Relaxed structures: CoPdAu2Sn4

Biaxial strain was applied to CoPdAu2Sn4 in the (100) plane. Positive strain is tensile. Indices refer to the conventional cell of the ordered crystal (C2/m). On the hexagonal axes of the simpler crystal in which Co and Pd aren't told apart, (100) is of the type {0001}. The atoms and the rest of the lattice relaxed, so that the only stress is the imposed one.

CoPdAu2Sn4 (C2/m), relaxed in PBEsol (VASP):
{"group": "C2/m", "cell": {"a": 12.881, "b": 4.134, "c": 7.191, "beta": 123.68}, "sites": [["Au", "4i", 0.2472, 0.5, 0.7544], ["Co", "2d", 0, 0.5, 0.5], ["Pd", "2a", 0, 0, 0], ["Sn", "4i", 0.1053, 0, 0.7619], ["Sn", "4i", 0.1136, 0.5, 0.2917]]}

CoPdAu2Sn4 (C2/m), -0.8% biaxial strain in the (100) plane, relaxed in r2SCAN (VASP):
{"group": "C2/m", "cell": {"a": 12.999, "b": 4.126, "c": 7.179, "beta": 123.22}, "sites": [["Au", "4i", 0.2475, 0.5, 0.7543], ["Co", "2d", 0, 0.5, 0.5], ["Pd", "2a", 0, 0, 0], ["Sn", "4i", 0.1047, 0, 0.7607], ["Sn", "4i", 0.1134, 0.5, 0.292]]}

CoPdAu2Sn4 (C2/m), -0.8% biaxial strain in the (100) plane, relaxed in PBEsol (VASP):
{"group": "C2/m", "cell": {"a": 12.911, "b": 4.101, "c": 7.135, "beta": 123.3}, "sites": [["Au", "4i", 0.2476, 0.5, 0.7552], ["Co", "2d", 0, 0.5, 0.5], ["Pd", "2a", 0, 0, 0], ["Sn", "4i", 0.1055, 0, 0.7619], ["Sn", "4i", 0.1141, 0.5, 0.2923]]}

CoPdAu2Sn4 (C2/m), -1.6% biaxial strain in the (100) plane, relaxed in r2SCAN (VASP):
{"group": "C2/m", "cell": {"a": 13.036, "b": 4.093, "c": 7.121, "beta": 122.8}, "sites": [["Au", "4i", 0.248, 0.5, 0.7553], ["Co", "2d", 0, 0.5, 0.5], ["Pd", "2a", 0, 0, 0], ["Sn", "4i", 0.105, 0, 0.7607], ["Sn", "4i", 0.1139, 0.5, 0.2927]]}

CoPdAu2Sn4 (C2/m), -1.6% biaxial strain in the (100) plane, relaxed in PBEsol (VASP):
{"group": "C2/m", "cell": {"a": 12.952, "b": 4.067, "c": 7.077, "beta": 122.87}, "sites": [["Au", "4i", 0.2482, 0.5, 0.7563], ["Co", "2d", 0, 0.5, 0.5], ["Pd", "2a", 0, 0, 0], ["Sn", "4i", 0.1057, 0, 0.7618], ["Sn", "4i", 0.1145, 0.5, 0.2931]]}

CoPdAu2Sn4 (C2/m), -2.4% biaxial strain in the (100) plane, relaxed in r2SCAN (VASP):
{"group": "C2/m", "cell": {"a": 13.091, "b": 4.06, "c": 7.063, "beta": 122.35}, "sites": [["Au", "4i", 0.2486, 0.5, 0.7564], ["Co", "2d", 0, 0.5, 0.5], ["Pd", "2a", 0, 0, 0], ["Sn", "4i", 0.1053, 0, 0.7608], ["Sn", "4i", 0.1144, 0.5, 0.2934]]}

CoPdAu2Sn4 (C2/m), -2.4% biaxial strain in the (100) plane, relaxed in PBEsol (VASP):
{"group": "C2/m", "cell": {"a": 13.01, "b": 4.034, "c": 7.02, "beta": 122.4}, "sites": [["Au", "4i", 0.2487, 0.5, 0.7574], ["Co", "2d", 0, 0.5, 0.5], ["Pd", "2a", 0, 0, 0], ["Sn", "4i", 0.1059, 0, 0.7617], ["Sn", "4i", 0.1149, 0.5, 0.2938]]}

CoPdAu2Sn4 (C2/m), -2.4% biaxial strain in the (100) plane, other dimensions held, relaxed in r2SCAN (VASP):
{"group": "C2/m", "cell": {"a": 12.876, "b": 4.06, "c": 7.063, "beta": 122.95}, "sites": [["Au", "4i", 0.2479, 0.5, 0.7561], ["Co", "2d", 0, 0.5, 0.5], ["Pd", "2a", 0, 0, 0], ["Sn", "4i", 0.105, 0, 0.761], ["Sn", "4i", 0.1145, 0.5, 0.2931]]}

CoPdAu2Sn4 (C2/m), -2.4% biaxial strain in the (100) plane, other dimensions held, relaxed in PBEsol (VASP):
{"group": "C2/m", "cell": {"a": 12.787, "b": 4.034, "c": 7.02, "beta": 123.05}, "sites": [["Au", "4i", 0.248, 0.5, 0.757], ["Co", "2d", 0, 0.5, 0.5], ["Pd", "2a", 0, 0, 0], ["Sn", "4i", 0.1055, 0, 0.7619], ["Sn", "4i", 0.1151, 0.5, 0.2934]]}
